Relaxed structures from a DFT study of As on Nb's site in Nb2O5 (C2/c)

They can include metastable forms and reference structures, such as a clean host or a free molecule. Learned potentials proposed many of the starting structures, and made any amorphous part.

A periodic cell (AsNb47O120, charge +4), relaxed in r2SCAN:
168
Lattice="-12.7944 0 -0.0595 -3.5454 7.3394 -10.813 -3.5454 -7.3394 -10.813" pbc="T T T"
O -17.493 -0.309 -20.963
As -18.288 0.924 -20.09
O -7.212 0.546 -20.048
O -10.173 -0.361 -19.634
O -12.718 0.307 -19.166
O -15.656 -0.205 -18.821
O -18.187 0.428 -18.377
O -11.738 -2.073 -18.266
Nb -16.283 1.346 -17.662
O -14.529 2.044 -17.666
Nb -6.426 -1.263 -17.557
Nb -9.946 -1.211 -17.561
O -8.168 -0.46 -17.57
Nb -12.718 1.268 -17.628
O -17.365 -2.051 -16.997
O -17.384 2.834 -16.972
O -10.961 0.361 -16.942
O -13.504 -0.248 -16.493
O -7.071 2.15 -16.544
O -7.116 -2.743 -16.425
O -16.311 0.345 -16.132
O -9.908 2.728 -16.082
O -9.918 -2.161 -16.014
O -12.454 -2.778 -15.566
O -6.05 -0.326 -15.591
O -12.419 2.09 -15.576
O -15.258 -1.958 -14.952
Nb -17.006 -1.165 -15.011
Nb -13.474 -1.213 -14.953
O -8.904 -4.452 -14.898
Nb -7.148 -3.761 -14.881
Nb -10.702 -3.693 -14.881
O -8.838 0.482 -14.898
Nb -10.631 1.199 -14.887
Nb -7.066 1.218 -14.94
O -15.195 2.86 -14.892
Nb -16.925 3.603 -14.879
Nb -13.403 3.643 -14.918
O -5.261 -2.758 -14.25
O -5.265 2.109 -14.258
O -11.658 -0.361 -14.228
O -11.668 4.555 -14.232
O -14.175 0.288 -13.765
O -7.772 2.753 -13.769
O -14.212 5.173 -13.783
O -7.782 -2.176 -13.721
O -14.23 -4.671 -13.645
O -17.106 -5.101 -13.526
O -17.036 -0.256 -13.436
O -10.63 2.188 -13.361
O -17.018 4.6 -13.364
O -10.66 -2.724 -13.335
O -13.174 -2.089 -12.902
O -6.758 0.364 -12.888
O -13.146 2.819 -12.856
O -6.753 -4.486 -12.838
O -6.785 5.295 -12.82
Nb -4.922 -3.451 -12.425
O -15.977 1.999 -12.252
Nb -11.347 -6.113 -12.2
Nb -14.103 -3.559 -12.205
O -15.949 -2.878 -12.21
Nb -7.774 -1.157 -12.206
Nb -11.326 -1.141 -12.211
O -9.563 -0.431 -12.19
Nb -14.192 1.281 -12.229
Nb -4.971 1.282 -12.184
Nb -11.363 3.72 -12.173
Nb -7.79 3.709 -12.212
O -9.573 4.441 -12.182
Nb -14.203 6.135 -12.246
Nb -4.968 6.143 -12.162
O -9.56 -5.327 -12.113
Nb -7.76 -5.969 -12.05
O -12.38 0.35 -11.556
O -12.48 -4.6 -11.5
O -5.967 -2.116 -11.531
O -5.986 2.82 -11.534
O -12.393 5.286 -11.5
O -16.272 -5.421 -11.325
O -14.911 -0.266 -11.074
O -14.894 4.61 -11.065
O -8.499 -2.721 -11.032
O -8.503 2.17 -11.048
O -8.455 7.1 -10.992
O -11.366 -7.061 -10.651
O -4.621 -4.678 -10.705
O -11.381 -2.193 -10.674
O -4.961 0.277 -10.663
O -11.351 2.725 -10.654
O -15.115 -5.086 -10.605
O -4.954 5.193 -10.606
O -13.884 -2.796 -10.193
O -7.473 -0.362 -10.17
O -13.873 2.073 -10.183
O -7.304 -5.188 -10.133
O -7.474 4.533 -10.148
Nb -12.075 -3.683 -9.559
O -10.299 -4.427 -9.508
Nb -8.492 -3.678 -9.49
O -3.9 -2.003 -9.496
Nb -14.932 -1.247 -9.539
Nb -5.67 -1.233 -9.461
O -10.288 0.454 -9.505
Nb -12.076 1.17 -9.497
Nb -8.5 1.189 -9.513
O -3.889 2.899 -9.477
Nb -14.897 3.613 -9.539
Nb -5.672 3.626 -9.466
O -10.271 5.359 -9.473
Nb -12.04 6.052 -9.497
Nb -8.468 6.06 -9.487
Nb -5.558 -6.233 -9.436
O -13.102 4.546 -8.859
O -13.388 -5.249 -8.846
O -6.695 -2.787 -8.833
O -13.099 -0.391 -8.835
O -6.707 2.083 -8.829
O -9.213 -2.169 -8.342
O -2.83 0.264 -8.305
O -9.228 2.72 -8.333
O -2.836 5.174 -8.313
O -5.622 -5.141 -7.992
O -12.104 -2.785 -7.978
O -12.073 2.167 -7.975
O -5.658 -0.269 -7.925
O -5.678 4.599 -7.922
O -8.149 -4.521 -7.462
O -14.63 -2.166 -7.524
O -8.193 0.359 -7.453
O -14.601 2.809 -7.491
O -4.545 -2.947 -6.862
Nb -6.39 -3.625 -6.796
Nb -12.782 -1.189 -6.839
Nb -9.201 -1.177 -6.801
O -11.013 -0.489 -6.802
Nb -6.406 1.286 -6.777
Nb -2.835 1.278 -6.784
O -4.614 1.996 -6.782
Nb -12.79 3.719 -6.825
Nb -9.23 3.704 -6.804
O -11.011 4.45 -6.821
Nb -2.792 -3.403 -6.346
O -13.823 0.336 -6.173
O -7.392 -2.079 -6.133
O -7.429 2.821 -6.12
O -9.912 -2.732 -5.648
O -3.546 -0.275 -5.591
O -9.947 2.201 -5.595
O -12.845 -2.204 -5.299
O -12.792 2.718 -5.308
O -6.386 0.295 -5.239
O -8.906 -0.351 -4.755
O -2.544 2.09 -4.745
O -2.574 -2.75 -4.619
Nb -13.496 1.156 -4.174
O -5.32 -1.969 -4.066
Nb -7.103 -1.239 -4.091
O -11.715 0.442 -4.109
Nb -9.939 1.183 -4.079
Nb -3.629 -1.041 -3.935
O -1.735 -0.354 -3.385
O -8.146 2.099 -3.392
O -4.285 0.405 -2.855
O -7.073 -0.26 -2.535
O -9.609 0.34 -2.047
O -12.428 -0.477 -1.426
O -2.37 0.401 -0.668

A periodic cell (AsNb47O120, charge -2), relaxed in r2SCAN:
168
Lattice="-12.7944 0 -0.0595 -3.5454 7.3394 -10.813 -3.5454 -7.3394 -10.813" pbc="T T T"
O -7.49 0.539 -20.429
O -10.262 -0.357 -19.629
O -12.8 0.269 -19.118
O -15.659 -0.297 -18.756
O -11.762 -2.086 -18.265
O -18.148 0.339 -18.057
Nb -9.951 -1.17 -17.604
Nb -6.38 -1.184 -17.566
O -8.17 -0.447 -17.604
Nb -16.375 1.242 -17.61
Nb -12.788 1.262 -17.578
O -14.554 1.959 -17.528
O -17.372 -2.101 -16.942
O -10.969 0.359 -16.931
O -17.374 2.818 -16.948
O -7.112 -2.735 -16.415
O -13.482 -0.304 -16.409
O -7.084 2.146 -16.427
O -9.954 -2.171 -16.069
O -16.325 0.28 -16.022
O -9.94 2.716 -16.043
O -12.471 -2.829 -15.557
O -6.093 -0.39 -15.477
O -12.457 2.077 -15.543
O -8.877 -4.443 -14.887
Nb -10.66 -3.71 -14.892
Nb -7.091 -3.706 -14.873
O -15.284 -2.023 -14.909
Nb -13.498 -1.299 -14.876
Nb -17.051 -1.247 -14.913
O -8.878 0.448 -14.896
Nb -10.68 1.162 -14.885
Nb -7.099 1.174 -14.875
O -15.283 2.898 -14.899
Nb -17.067 3.623 -14.917
Nb -13.502 3.644 -14.89
O -11.648 4.498 -14.254
O -5.3 -2.809 -14.21
O -11.696 -0.377 -14.241
O -5.288 2.075 -14.205
O -14.203 -4.624 -13.735
O -7.827 -2.165 -13.717
O -14.221 0.253 -13.722
O -7.804 2.729 -13.719
O -14.148 5.134 -13.732
O -17.065 -5.163 -13.386
O -10.652 -2.741 -13.353
O -17.064 -0.293 -13.354
O -17.076 4.609 -13.38
O -10.633 2.134 -13.346
O -13.16 2.772 -12.864
O -6.798 -4.526 -12.837
O -13.188 -2.122 -12.838
O -6.799 0.371 -12.823
O -6.786 5.265 -12.834
Nb -11.385 -6.072 -12.185
Nb -7.821 -6.071 -12.193
O -9.605 -5.335 -12.201
Nb -4.989 -3.592 -12.176
O -16.004 -2.858 -12.236
Nb -11.427 -1.219 -12.183
Nb -7.843 -1.172 -12.184
O -9.62 -0.466 -12.207
Nb -14.2 1.26 -12.201
Nb -4.985 1.258 -12.16
O -15.993 1.981 -12.213
Nb -11.357 3.684 -12.188
Nb -7.796 3.717 -12.181
O -9.574 4.433 -12.194
Nb -14.199 6.181 -12.178
Nb -4.985 6.17 -12.163
Nb -14.264 -3.716 -12.145
O -12.353 5.203 -11.606
O -12.411 -4.548 -11.499
O -6.012 -2.055 -11.517
O -12.414 0.35 -11.523
O -6 2.814 -11.512
O -15.068 -5.14 -11.077
O -14.938 4.556 -11.098
O -8.523 -2.716 -11.012
O -14.927 -0.283 -11.033
O -8.527 2.165 -11.02
O -8.535 7.075 -11.024
O -11.337 -7.046 -10.654
O -5.037 -4.557 -10.635
O -11.328 -2.149 -10.641
O -4.982 0.293 -10.615
O -11.358 2.706 -10.64
O -4.974 5.18 -10.63
O -13.807 6.809 -10.308
O -7.521 -5.251 -10.152
O -13.895 2.083 -10.156
O -13.886 -2.809 -10.145
O -7.508 -0.359 -10.133
O -7.503 4.539 -10.139
Nb -5.712 -6.147 -9.482
As -15.084 -5.999 -9.533
O -10.291 -4.429 -9.476
Nb -12.097 -3.714 -9.462
Nb -8.523 -3.712 -9.477
O -3.914 -1.979 -9.461
Nb -14.914 -1.267 -9.501
Nb -5.704 -1.268 -9.47
O -10.306 0.45 -9.474
Nb -12.094 1.184 -9.487
Nb -8.526 1.184 -9.482
O -3.914 2.911 -9.453
Nb -14.921 3.646 -9.526
Nb -5.702 3.635 -9.471
O -10.324 5.362 -9.539
Nb -12.171 6.106 -9.517
Nb -8.572 6.077 -9.49
O -6.713 -2.806 -8.809
O -13.124 -0.356 -8.832
O -6.719 2.088 -8.817
O -13.102 4.5 -8.842
O -12.961 -5.182 -8.699
O -2.925 -4.538 -8.391
O -9.235 -2.154 -8.32
O -2.847 0.277 -8.289
O -9.244 2.729 -8.326
O -2.803 5.202 -8.326
O -12.051 -2.66 -7.953
O -5.69 -5.163 -7.931
O -5.693 -0.279 -7.935
O -12.083 2.153 -7.944
O -5.682 4.612 -7.933
O -14.602 -2.099 -7.458
O -14.611 2.809 -7.462
O -8.216 -4.532 -7.434
O -8.211 0.367 -7.435
Nb -2.823 -3.661 -6.786
Nb -6.394 -3.644 -6.765
Nb -12.786 -1.184 -6.789
Nb -9.225 -1.184 -6.779
O -11.008 -0.437 -6.76
Nb -6.406 1.261 -6.767
Nb -2.831 1.267 -6.757
O -4.621 1.991 -6.764
Nb -12.807 3.716 -6.804
Nb -9.232 3.716 -6.79
O -11.018 4.437 -6.794
O -4.61 -2.913 -6.735
O -7.424 -2.087 -6.12
O -13.832 0.362 -6.145
O -7.429 2.807 -6.127
O -9.947 -2.729 -5.629
O -3.559 -0.278 -5.603
O -9.949 2.164 -5.631
O -12.796 2.717 -5.271
O -12.793 -2.16 -5.246
O -6.399 0.277 -5.235
O -2.53 -2.808 -4.714
O -8.919 -0.365 -4.733
O -2.528 2.084 -4.713
O -5.332 -1.991 -4.068
Nb -7.125 -1.277 -4.066
Nb -3.548 -1.269 -4.073
O -11.731 0.458 -4.095
Nb -13.519 1.187 -4.103
Nb -9.946 1.187 -4.089
O -1.749 -0.359 -3.397
O -8.139 2.086 -3.43
O -4.276 0.282 -2.915
O -7.116 -0.285 -2.536
O -9.629 0.364 -2.062
O -12.442 -0.473 -1.463
O -2.474 0.369 -0.722

A periodic cell (AsNb47O120, charge -1, atomic moments summing to 0.9 μB), relaxed in r2SCAN:
168
Lattice="-12.7944 0 -0.0595 -3.5454 7.3394 -10.813 -3.5454 -7.3394 -10.813" pbc="T T T"
O -17.473 -0.313 -21.003
O -7.32 0.505 -20.34
O -10.222 -0.363 -19.647
O -12.772 0.277 -19.12
O -15.633 -0.293 -18.754
O -11.755 -2.08 -18.266
O -18.154 0.359 -18.246
Nb -9.952 -1.169 -17.602
Nb -6.379 -1.168 -17.587
O -8.17 -0.442 -17.605
Nb -16.359 1.253 -17.627
Nb -12.781 1.259 -17.58
O -14.566 1.976 -17.595
O -17.378 -2.085 -16.966
O -17.375 2.808 -16.973
O -10.977 0.357 -16.925
O -7.107 -2.727 -16.422
O -13.492 -0.285 -16.406
O -7.093 2.143 -16.435
O -9.945 -2.172 -16.071
O -16.36 0.282 -16.069
O -9.94 2.709 -16.048
O -12.47 -2.822 -15.562
O -6.09 -0.376 -15.522
O -12.47 2.093 -15.543
O -8.874 -4.444 -14.897
Nb -10.656 -3.71 -14.9
Nb -7.09 -3.708 -14.89
O -15.289 -2.004 -14.92
Nb -17.065 -1.259 -14.924
Nb -13.498 -1.297 -14.878
O -8.891 0.455 -14.882
Nb -10.687 1.178 -14.868
Nb -7.107 1.174 -14.883
O -15.286 2.902 -14.909
Nb -17.077 3.62 -14.927
Nb -13.509 3.649 -14.884
O -5.292 -2.816 -14.213
O -11.701 -0.373 -14.229
O -5.299 2.074 -14.216
O -11.68 4.526 -14.23
O -14.201 -4.64 -13.724
O -7.82 -2.179 -13.72
O -14.22 0.257 -13.725
O -7.817 2.731 -13.727
O -14.191 5.169 -13.711
O -17.055 -5.175 -13.395
O -10.654 -2.745 -13.355
O -17.069 -0.291 -13.378
O -17.069 4.592 -13.383
O -10.664 2.164 -13.339
O -13.185 2.802 -12.853
O -6.778 -4.535 -12.84
O -13.193 -2.141 -12.837
O -6.803 0.356 -12.834
O -6.791 5.253 -12.837
Nb -11.358 -6.074 -12.207
Nb -7.787 -6.076 -12.177
O -9.575 -5.347 -12.193
Nb -4.984 -3.618 -12.175
O -15.984 -2.92 -12.209
Nb -11.436 -1.231 -12.183
Nb -7.844 -1.189 -12.185
O -9.625 -0.493 -12.204
Nb -14.213 1.26 -12.203
Nb -4.998 1.255 -12.166
O -16.002 1.977 -12.217
Nb -11.394 3.723 -12.181
Nb -7.816 3.709 -12.186
O -9.6 4.436 -12.184
Nb -4.991 6.143 -12.176
Nb -14.223 6.209 -12.183
Nb -14.24 -3.747 -12.127
O -12.369 -4.539 -11.528
O -6.003 -2.086 -11.518
O -12.412 0.347 -11.53
O -6.012 2.808 -11.52
O -12.414 5.262 -11.537
O -14.936 4.628 -11.053
O -14.927 -5.238 -11.019
O -8.512 -2.743 -11.017
O -14.927 -0.286 -11.04
O -8.531 2.16 -11.029
O -8.52 7.066 -11.02
O -11.361 -7.046 -10.666
O -11.379 2.728 -10.652
O -4.979 -4.613 -10.644
O -11.353 -2.173 -10.629
O -4.985 0.277 -10.629
O -4.973 5.173 -10.631
O -13.887 -2.823 -10.155
O -13.901 2.088 -10.167
O -7.466 -5.271 -10.138
O -7.507 -0.371 -10.143
O -7.506 4.533 -10.141
Nb -5.578 -6.188 -9.483
As -14.887 -6.098 -9.5
O -10.291 -4.454 -9.479
Nb -8.494 -3.755 -9.493
Nb -12.084 -3.734 -9.487
O -3.913 -1.993 -9.467
Nb -14.916 -1.279 -9.511
Nb -5.703 -1.279 -9.475
O -10.31 0.459 -9.489
Nb -12.1 1.179 -9.499
Nb -8.523 1.177 -9.491
O -3.914 2.907 -9.472
Nb -14.927 3.641 -9.522
Nb -5.703 3.63 -9.472
O -10.333 5.402 -9.51
Nb -12.149 6.119 -9.513
Nb -8.535 6.083 -9.485
O -13.083 -5.274 -8.833
O -6.708 -2.824 -8.82
O -13.116 -0.37 -8.842
O -6.719 2.078 -8.826
O -13.118 4.541 -8.85
O -2.827 -4.612 -8.397
O -9.228 -2.184 -8.326
O -2.84 0.272 -8.298
O -9.239 2.732 -8.336
O -2.842 5.18 -8.31
O -5.663 -5.189 -7.95
O -12.093 -2.742 -7.952
O -12.095 2.166 -7.965
O -5.695 -0.288 -7.943
O -5.686 4.603 -7.934
O -14.613 -2.103 -7.476
O -14.614 2.813 -7.476
O -8.202 -4.548 -7.44
O -8.213 0.359 -7.449
Nb -6.392 -3.66 -6.777
Nb -2.819 -3.686 -6.816
O -4.606 -2.942 -6.781
Nb -12.801 -1.194 -6.803
Nb -9.22 -1.202 -6.8
O -11.016 -0.476 -6.802
Nb -6.409 1.258 -6.779
Nb -2.833 1.264 -6.767
O -4.622 1.984 -6.78
Nb -12.809 3.718 -6.81
Nb -9.231 3.712 -6.798
O -11.018 4.433 -6.801
O -13.83 0.354 -6.156
O -7.42 -2.101 -6.126
O -7.429 2.804 -6.134
O -9.954 -2.723 -5.618
O -3.563 -0.277 -5.607
O -9.948 2.166 -5.638
O -12.801 -2.171 -5.261
O -12.804 2.723 -5.279
O -6.398 0.274 -5.245
O -2.531 -2.815 -4.729
O -8.916 -0.363 -4.745
O -2.525 2.08 -4.724
O -5.334 -1.994 -4.08
Nb -7.124 -1.273 -4.082
Nb -3.547 -1.275 -4.082
O -11.727 0.46 -4.114
Nb -13.519 1.177 -4.114
Nb -9.941 1.185 -4.099
O -1.744 -0.371 -3.407
O -8.132 2.081 -3.435
O -4.248 0.27 -2.896
O -7.1 -0.286 -2.545
O -9.622 0.364 -2.06
O -12.464 -0.454 -1.46
O -2.437 0.358 -0.697

A periodic cell (AsNb47O120, charge +1, atomic moments summing to 0.8 μB), relaxed in r2SCAN:
168
Lattice="-12.7944 0 -0.0595 -3.5454 7.3394 -10.813 -3.5454 -7.3394 -10.813" pbc="T T T"
O -17.526 -0.184 -20.92
O -7.249 0.538 -20.217
O -10.206 -0.363 -19.649
O -12.752 0.297 -19.138
O -15.622 -0.26 -18.758
O -18.17 0.414 -18.397
O -11.745 -2.075 -18.255
Nb -9.948 -1.181 -17.588
Nb -6.39 -1.202 -17.577
O -8.159 -0.451 -17.585
Nb -16.282 1.285 -17.609
Nb -12.737 1.272 -17.601
O -14.532 2.027 -17.614
O -17.371 -2.064 -16.985
O -17.362 2.801 -16.989
O -10.968 0.366 -16.926
O -13.5 -0.267 -16.453
O -7.099 -2.723 -16.422
O -7.089 2.157 -16.448
O -9.937 -2.164 -16.053
O -16.349 0.28 -16.096
O -9.935 2.725 -16.059
O -12.462 -2.797 -15.56
O -6.064 -0.349 -15.559
O -12.463 2.102 -15.551
O -8.874 -4.433 -14.888
Nb -10.662 -3.708 -14.893
Nb -7.089 -3.718 -14.883
O -15.274 -1.983 -14.913
Nb -17.062 -1.266 -14.925
Nb -13.488 -1.253 -14.923
O -8.881 0.47 -14.88
Nb -10.667 1.201 -14.869
Nb -7.093 1.189 -14.897
O -15.276 2.907 -14.924
Nb -17.065 3.627 -14.936
Nb -13.495 3.646 -14.898
O -5.279 -2.809 -14.215
O -11.686 -0.358 -14.225
O -5.293 2.085 -14.225
O -11.695 4.551 -14.227
O -14.203 0.285 -13.755
O -14.213 -4.652 -13.692
O -7.802 -2.172 -13.724
O -7.813 2.73 -13.73
O -14.223 5.192 -13.72
O -17.051 -5.174 -13.398
O -10.663 -2.722 -13.355
O -17.051 -0.278 -13.394
O -17.06 4.604 -13.4
O -10.669 2.193 -13.343
O -13.19 -2.096 -12.868
O -13.187 2.827 -12.854
O -6.769 -4.533 -12.844
O -6.779 0.357 -12.85
O -6.785 5.248 -12.849
Nb -11.345 -6.101 -12.214
Nb -7.777 -6.078 -12.171
O -9.573 -5.352 -12.185
Nb -14.146 -3.618 -12.19
Nb -4.975 -3.639 -12.165
O -15.959 -2.977 -12.155
Nb -11.359 -1.175 -12.193
Nb -7.79 -1.187 -12.188
O -9.583 -0.462 -12.179
Nb -14.203 1.27 -12.22
Nb -4.983 1.269 -12.171
O -15.987 1.992 -12.225
Nb -7.814 3.709 -12.191
Nb -11.4 3.751 -12.179
O -9.601 4.444 -12.181
Nb -4.99 6.142 -12.178
Nb -14.238 6.202 -12.203
O -12.437 -4.583 -11.519
O -5.985 -2.09 -11.521
O -12.393 0.36 -11.547
O -6.003 2.812 -11.521
O -12.431 5.303 -11.501
O -14.914 -0.286 -11.065
O -8.504 -2.739 -11.03
O -8.523 2.169 -11.026
O -14.926 4.669 -11.025
O -8.509 7.061 -11.019
O -14.917 -5.312 -10.897
O -11.366 -7.053 -10.661
O -11.391 -2.2 -10.672
O -11.382 2.745 -10.661
O -4.938 -4.633 -10.633
O -4.97 0.28 -10.64
O -4.966 5.18 -10.629
O -13.896 -2.832 -10.161
O -13.894 2.091 -10.179
O -7.439 -5.264 -10.131
O -7.489 -0.363 -10.146
O -7.494 4.535 -10.142
Nb -5.542 -6.196 -9.466
O -10.299 -4.445 -9.504
Nb -12.083 -3.732 -9.506
Nb -8.485 -3.746 -9.508
O -3.899 -1.991 -9.466
Nb -14.914 -1.263 -9.528
Nb -5.688 -1.263 -9.47
O -10.303 0.462 -9.503
Nb -12.087 1.183 -9.505
Nb -8.511 1.182 -9.493
O -3.9 2.912 -9.473
Nb -14.909 3.63 -9.524
Nb -5.69 3.63 -9.471
O -10.31 5.394 -9.47
Nb -12.086 6.107 -9.494
Nb -8.491 6.087 -9.482
As -14.822 -6.165 -9.267
O -13.166 -5.312 -8.857
O -13.105 -0.367 -8.858
O -13.124 4.57 -8.852
O -6.701 -2.813 -8.827
O -6.712 2.087 -8.823
O -2.754 -4.675 -8.38
O -9.22 -2.189 -8.333
O -2.831 0.277 -8.306
O -9.233 2.727 -8.327
O -2.86 5.171 -8.292
O -5.658 -5.183 -7.954
O -12.093 -2.757 -7.971
O -12.087 2.182 -7.978
O -5.68 -0.278 -7.937
O -5.684 4.61 -7.934
O -14.604 -2.103 -7.487
O -8.203 0.359 -7.451
O -14.605 2.819 -7.485
O -8.183 -4.53 -7.447
Nb -2.808 -3.659 -6.805
Nb -6.386 -3.639 -6.785
O -4.584 -2.934 -6.814
Nb -12.796 -1.18 -6.815
Nb -9.217 -1.195 -6.811
O -11.01 -0.472 -6.82
Nb -6.404 1.268 -6.777
Nb -2.829 1.27 -6.775
O -4.615 1.991 -6.776
Nb -12.798 3.719 -6.811
Nb -9.227 3.714 -6.795
O -11.013 4.443 -6.799
O -13.821 0.36 -6.167
O -7.41 -2.091 -6.127
O -7.425 2.812 -6.122
O -9.943 -2.714 -5.62
O -3.554 -0.274 -5.611
O -9.949 2.186 -5.617
O -12.795 -2.171 -5.285
O -12.802 2.734 -5.279
O -6.396 0.284 -5.241
O -2.527 -2.82 -4.773
O -8.913 -0.355 -4.755
O -2.522 2.085 -4.729
O -5.328 -1.991 -4.09
Nb -7.113 -1.268 -4.093
Nb -3.537 -1.27 -4.088
O -11.725 0.457 -4.121
Nb -13.512 1.177 -4.117
Nb -9.939 1.177 -4.097
O -1.743 -0.368 -3.418
O -8.136 2.093 -3.419
O -4.242 0.27 -2.891
O -7.096 -0.284 -2.546
O -9.622 0.362 -2.058
O -12.475 -0.436 -1.448
O -2.423 0.364 -0.684

A periodic cell (AsNb47O120, charge +3, atomic moments summing to 0.9 μB), relaxed in r2SCAN:
168
Lattice="-12.7944 0 -0.0595 -3.5454 7.3394 -10.813 -3.5454 -7.3394 -10.813" pbc="T T T"
O -17.581 -0.304 -21.13
O -7.302 0.636 -20.05
O -10.2 -0.362 -19.643
O -12.749 0.304 -19.189
O -15.672 -0.234 -18.816
O -18.212 0.42 -18.267
O -11.723 -2.078 -18.245
Nb -9.922 -1.213 -17.566
O -8.146 -0.462 -17.553
Nb -12.706 1.248 -17.639
Nb -16.245 1.299 -17.569
O -14.504 2.026 -17.612
Nb -6.436 -1.349 -17.499
O -17.368 -2.078 -16.98
O -17.373 2.802 -16.957
O -10.953 0.352 -16.949
O -13.513 -0.279 -16.526
O -7.102 2.175 -16.455
O -7.137 -2.801 -16.417
O -16.326 0.259 -16.082
O -9.946 2.736 -16.063
O -9.913 -2.174 -16.02
O -12.455 -2.782 -15.561
O -12.433 2.045 -15.58
O -6.058 -0.373 -15.549
Nb -13.493 -1.219 -14.973
O -15.255 2.847 -14.952
Nb -13.456 3.582 -14.98
Nb -10.684 -3.703 -14.882
O -15.256 -1.99 -14.904
Nb -17.055 -1.278 -14.914
O -8.851 0.46 -14.881
Nb -10.63 1.18 -14.884
Nb -7.063 1.19 -14.915
Nb -17.007 3.605 -14.92
O -8.892 -4.455 -14.842
Nb -7.111 -3.772 -14.814
O -11.708 4.539 -14.255
O -5.282 -2.824 -14.203
O -11.662 -0.369 -14.23
O -5.28 2.081 -14.231
O -14.272 5.124 -13.901
O -14.184 0.304 -13.791
O -14.234 -4.671 -13.662
O -7.8 -2.167 -13.727
O -7.797 2.729 -13.742
O -17.057 -5.183 -13.376
O -17.045 -0.294 -13.384
O -10.653 2.175 -13.359
O -17.054 4.592 -13.39
O -10.675 -2.725 -13.34
O -13.184 -2.034 -12.939
O -6.767 0.362 -12.851
O -13.183 2.822 -12.885
O -6.789 -4.533 -12.819
O -6.783 5.263 -12.832
Nb -14.231 6.065 -12.369
Nb -14.086 -3.502 -12.26
Nb -11.393 -6.118 -12.218
Nb -4.951 -3.631 -12.168
Nb -7.749 -1.183 -12.192
Nb -11.31 -1.136 -12.207
Nb -14.19 1.272 -12.242
Nb -4.971 1.27 -12.168
O -15.973 1.987 -12.234
Nb -11.383 3.72 -12.201
Nb -7.805 3.696 -12.202
O -9.595 4.431 -12.186
Nb -4.986 6.138 -12.165
Nb -7.808 -6.063 -12.11
O -9.624 -5.379 -12.122
O -15.942 -3.002 -12.149
O -9.558 -0.443 -12.15
O -12.382 0.366 -11.563
O -12.563 -4.636 -11.496
O -5.992 -2.094 -11.522
O -5.989 2.815 -11.521
O -12.418 5.277 -11.513
O -14.898 -0.303 -11.079
O -14.896 4.643 -11.071
O -8.53 -2.734 -11.038
O -8.513 2.173 -11.028
O -8.514 7.038 -11.022
O -11.484 -7.091 -10.652
O -11.477 -2.212 -10.705
O -11.377 2.737 -10.668
O -4.933 -4.633 -10.633
O -4.977 0.288 -10.634
O -4.949 5.183 -10.615
O -14.502 -6.411 -10.511
O -13.992 -2.91 -10.194
O -13.889 2.088 -10.189
O -7.473 -5.246 -10.117
O -7.489 -0.36 -10.145
O -7.465 4.525 -10.145
Nb -5.623 -6.131 -9.461
O -10.359 -4.424 -9.509
Nb -12.137 -3.708 -9.512
Nb -8.543 -3.695 -9.497
O -3.915 -1.966 -9.479
Nb -14.933 -1.256 -9.532
Nb -5.706 -1.246 -9.455
O -10.303 0.459 -9.505
Nb -12.085 1.176 -9.51
Nb -8.51 1.188 -9.493
O -3.875 2.906 -9.472
Nb -14.886 3.633 -9.538
Nb -5.664 3.61 -9.47
Nb -11.94 6.016 -9.476
Nb -8.4 6.078 -9.474
O -10.225 5.313 -9.406
O -13.112 -0.375 -8.867
O -13.102 4.566 -8.871
As -15.071 -5.898 -8.773
O -6.728 -2.799 -8.828
O -6.705 2.085 -8.819
O -13.311 -5.234 -8.722
O -9.246 -2.153 -8.352
O -2.948 -4.408 -8.323
O -2.843 0.287 -8.315
O -9.228 2.723 -8.322
O -2.834 5.179 -8.308
O -12.123 -2.724 -7.991
O -12.089 2.171 -7.975
O -5.711 -5.149 -7.937
O -5.683 -0.277 -7.915
O -5.667 4.605 -7.932
O -8.206 -4.503 -7.45
O -14.624 -2.047 -7.465
O -14.604 2.82 -7.49
O -8.203 0.366 -7.448
Nb -6.431 -3.615 -6.776
O -4.624 -2.853 -6.763
Nb -12.796 -1.155 -6.803
Nb -9.23 -1.172 -6.809
O -11.015 -0.447 -6.806
Nb -6.407 1.271 -6.765
Nb -2.833 1.275 -6.782
O -4.618 1.992 -6.763
Nb -12.787 3.697 -6.806
Nb -9.226 3.715 -6.795
O -11.017 4.45 -6.807
Nb -2.852 -3.455 -6.566
O -13.831 0.372 -6.16
O -7.427 -2.066 -6.12
O -7.429 2.815 -6.103
O -9.925 -2.759 -5.688
O -3.555 -0.267 -5.589
O -9.954 2.208 -5.606
O -12.814 -2.178 -5.289
O -12.801 2.733 -5.263
O -6.405 0.291 -5.223
O -8.931 -0.349 -4.759
O -2.545 -2.791 -4.706
O -2.531 2.077 -4.706
O -5.343 -1.973 -4.059
Nb -7.131 -1.259 -4.088
O -11.738 0.443 -4.132
Nb -13.516 1.179 -4.104
Nb -9.963 1.185 -4.094
Nb -3.585 -1.177 -4.013
O -1.752 -0.358 -3.396
O -8.159 2.092 -3.377
O -4.281 0.317 -2.872
O -7.122 -0.285 -2.523
O -9.648 0.293 -2.094
O -12.443 -0.494 -1.472
O -2.436 0.368 -0.672
